Orthorhombic Sr2Y2CuAgO8 from first principles

Sr2Y2CuAgO8 was modelled from BaLaCuO4 (I4mm) by replacing 50% of the Cu by Ag in an ordered pattern, then replacing Ba by Sr, then replacing La by Y.

VASP relaxed the cell in r2SCAN, with PBE PAW potentials (O, Cu, Sr_sv, Y_sv, Ag), a 520 eV cutoff, Gaussian smearing of 0.1 eV. A copy was also relaxed with the machine-learned potential MACE-MPA-0.

Computing times, on virtual CPUs of a shared Intel Xeon server
Method | k-points | One run
r2SCAN (VASP) | 6×6×6 | not given
r2SCAN (GPAW) | 6×6×6 | 10 min on 8 CPUs
MACE-MPA-0 | n/a | under 1 s on 1 CPU
PBEsol+DMFT (w2dynamics) | 6×8×8 | not given
One run is the wall time to compute the 14-atom cell from scratch, at fixed geometry with those k-points, plus any analysis of its bands, orbitals and charges, which differs between methods. DMFT's k-points and times are for primitive cells, which can have fewer atoms, and one run covers its bands and all the iterations of its loop.

A machine-learned potential finds that this structure, once disturbed, distorts and gains at least 45 meV per atom. The density of states is a broadened average over interpolated bands, and can be 20% or more from the value at the Fermi level itself. A review of the runs doubts the band gap from PBEsol+DMFT (w2dynamics), as the run may have ended in a false, metastable or unconverged electronic or spin state.

The crystal is orthorhombic (Amm2). Its primitive cell in POSCAR format:
Sr2Y2CuAgO8
1.0
-3.8533 3.8533 0
-3.8611 -3.8611 0
1.9306 1.9306 6.1853
O Ag Cu Sr Y
8 1 1 2 2
Direct
0 0.4564 0.9127
0.5 0.9553 0.9106
0.5 0.3095 0.619
0 0.81 0.6199
0.7592 0.4171 0.3129
0.2408 0.8959 0.3129
0.7592 0.8959 0.3129
0.2408 0.4171 0.3129
0.5 0.1366 0.2731
0 0.6469 0.2939
0 0.9989 0.9977
0.5 0.4988 0.9977
0 0.2818 0.5636
0.5 0.7786 0.5573

At 0 K, MACE-MPA-0 finds it unstable, with imaginary vibration at the zone centre (down to 175i cm⁻¹).

Formation energy (eV/atom): r2SCAN gives −2.324, MACE-MPA-0 gives −2.181
Volume per atom (Å³): r2SCAN gives 13.15, MACE-MPA-0 gives 13.57
Density of states within 0.4 eV of E_F (states/eV per atom): r2SCAN gives 0.22

It has no band gap in r2SCAN, and the states at the Fermi level are mainly O p, Cu d and Ag d. The hybrid HSE06 in the program VASP has no result, as it failed a test of convergence. Dynamical mean-field theory (PBEsol+DMFT in w2dynamics; U = 9.4 eV and J = 0.98 eV on Cu d; a static U of 8 eV on O p) describes the paramagnet at 600 K. Such results depend on U and J, and a gap is typically 0.6 eV off. The paramagnet is an insulator, whose states are 20% Cu d just below the gap and 2% just above. It has a gap of about 0.4 eV and no large unscreened d moment.